Relaxed structures: NbW2Si6

One point defect at a time was put into NbW2Si6: Si vacancy (next to 5 Si and 5 W); W vacancy; O interstitial. The perfect cell has 27 atoms. Its lattice was held, and the atoms relaxed.

NbW2Si6 (C2/m), relaxed in PBE (VASP):
{"group": "C2/m", "cell": {"a": 8.613, "b": 3.245, "c": 9.748, "beta": 112.07}, "sites": [["Nb", "2a", 0, 0, 0], ["Si", "4i", 0.1656, 0.5, 0.8849], ["Si", "4i", 0.1659, 0.5, 0.2243], ["Si", "4i", 0.1663, 0.5, 0.5559], ["W", "4i", 0.0008, 0, 0.3366]]}

A neutral Si vacancy (next to 5 Si and 5 W) in NbW2Si6 (C2/m), 27-atom cell, relaxed in PBE (VASP):
26
Lattice="4.3063 4.8672 0.0208 -4.3063 4.8672 -0.0208 -3.7061 0 9.0159" pbc="T T T"
Nb 0 3.235 0.008
Nb -4.303 4.867 -0.02
Nb 0 6.5 0.008
Si -1.86 1.631 1.03
Si -1.86 8.104 1.03
Si -1.864 4.867 1.114
Si -3.705 3.302 2.098
Si 0.609 4.867 2.058
Si -3.705 6.433 2.098
W -1.209 3.213 3.002
W 2.992 4.867 3.021
W -1.209 6.522 3.002
Si -3.079 1.678 4.011
Si -3.079 8.057 4.011
Si -4.88 3.317 4.945
Si -4.88 6.418 4.945
Si -0.736 4.867 4.961
W -2.449 3.202 6.024
W 1.816 4.867 6.012
W -2.449 6.532 6.024
Si -4.268 4.867 6.93
Si -0.016 3.247 6.975
Si -0.016 6.487 6.975
Si -1.844 1.617 7.969
Si -1.859 4.867 7.974
Si -1.844 8.117 7.969

A neutral W vacancy in NbW2Si6 (C2/m), 27-atom cell, relaxed in PBE (VASP):
26
Lattice="4.3063 4.8672 0.0208 -4.3063 4.8672 -0.0208 -3.7061 0 9.0159" pbc="T T T"
Nb -4.303 4.867 0.011
Si -1.859 1.642 1.013
Si -1.859 8.093 1.013
Si -1.847 4.867 1.05
Si 0.597 4.867 2.022
Si 0.605 1.645 2.05
Si 0.605 8.089 2.05
W -1.222 3.252 3.039
W 3.057 4.867 3.048
W -1.222 6.482 3.039
Si -3.082 4.867 3.983
Si -3.085 1.598 4.059
Si 1.221 3.269 4.08
Si -5.005 3.322 5.042
Si -0.632 4.867 5.003
Si -5.005 6.412 5.042
W -2.467 3.272 5.975
W -2.467 6.462 5.975
Si 0.058 3.316 6.958
Si -4.304 4.867 6.998
Si 0.058 6.418 6.958
Si -6.141 3.281 7.906
Si -6.141 6.453 7.906
Si -1.854 4.867 8.002
Nb -3.715 3.247 9
Nb -3.715 6.488 9

A neutral O interstitial in NbW2Si6 (C2/m), 27-atom cell, relaxed in PBE (VASP):
28
Lattice="4.3063 4.8672 0.0208 -4.3063 4.8672 -0.0208 -3.7061 0 9.0159" pbc="T T T"
Si -1.934 4.679 0.946
Si 2.372 3.319 0.966
Si 2.446 6.431 1.04
O -1.48 6.431 1.213
Si 0.441 1.564 2.1
Si 0.598 4.807 2.077
Si 0.598 8.055 2.077
W -1.283 3.224 3.036
W -1.283 9.638 3.036
W -1.223 6.431 3.245
Si -3.114 4.805 3.998
Si 1.216 6.432 4.036
Si -3.114 8.058 3.998
Si -0.625 4.794 5.049
Si -4.957 6.432 4.994
Si -0.625 8.069 5.049
W -2.473 3.207 5.965
W -2.485 6.432 5.978
W -2.473 9.657 5.965
Si -4.313 4.795 6.973
Si 0.011 6.432 7.018
Si -4.313 8.068 6.973
Si -1.883 1.565 7.828
Si -1.826 4.799 7.924
Si -1.826 8.065 7.924
Nb -3.592 6.432 8.899
Nb -3.694 3.203 9.012
Nb -3.693 9.66 9.013
